Crystal record: In5GaPSb5 (Cm)

The starting structure is that of InSb (F-43m), with 1/6 of the Sb replaced by P and 1/6 of the In replaced by Ga in one ordered arrangement.

The geometry is from PBE (VASP, 450 eV cutoff) under symmetry constraints. Values from the machine-learned potential SevenNet-l3i5 follow a separate relaxation.

Computing times, on virtual CPUs of a shared server
Method | k-points | One run
PBE (VASP) | 6×6×2 | 4 min on 4 CPUs
HSE06 (VASP) | 3×3×1 | 5.5 min on 6 CPUs
SevenNet-l3i5 | n/a | under 1 s on 1 CPU
One run is the wall time to compute the 12-atom cell from scratch, at fixed geometry with those k-points, plus any analysis of its bands, orbitals and charges, which differs between methods.

The formation energy's elemental references include orthorhombic P.

Property | Method and value
Formation energy (eV/atom) | PBE gives −0.122, SevenNet-l3i5 gives −0.132
Volume per atom (Å³) | PBE gives 33.56, SevenNet-l3i5 gives 33.63
Bulk modulus (GPa) | SevenNet-l3i5 gives 40

It has no band gap in PBE. mBJ in the program VASP has no result, as it failed a test of convergence.

At 0 K, SevenNet-l3i5 finds no imaginary vibration in a supercell of 48 atoms.

The crystal is monoclinic (Cm). Its primitive cell in POSCAR format:
In5GaPSb5
1.0
7.5523 -2.2823 -0.0081
7.5523 2.2823 -0.0081
-5.5051 0 11.688
P Ga In Sb
1 1 5 5
Direct
0.174 0.174 0.4685
0.321 0.321 0.6484
0.9956 0.9956 0.9953
0.0157 0.0157 0.5037
0.6721 0.6721 0.3567
0.3312 0.3312 0.1698
0.664 0.664 0.8259
0.4905 0.4905 0.6197
0.8367 0.8367 0.3013
0.5038 0.5038 0.1334
0.1668 0.1668 0.9561
0.8288 0.8288 0.7712

Ga has 1 P at 2.43 and 3 Sb at 2.74 to 2.75 Å.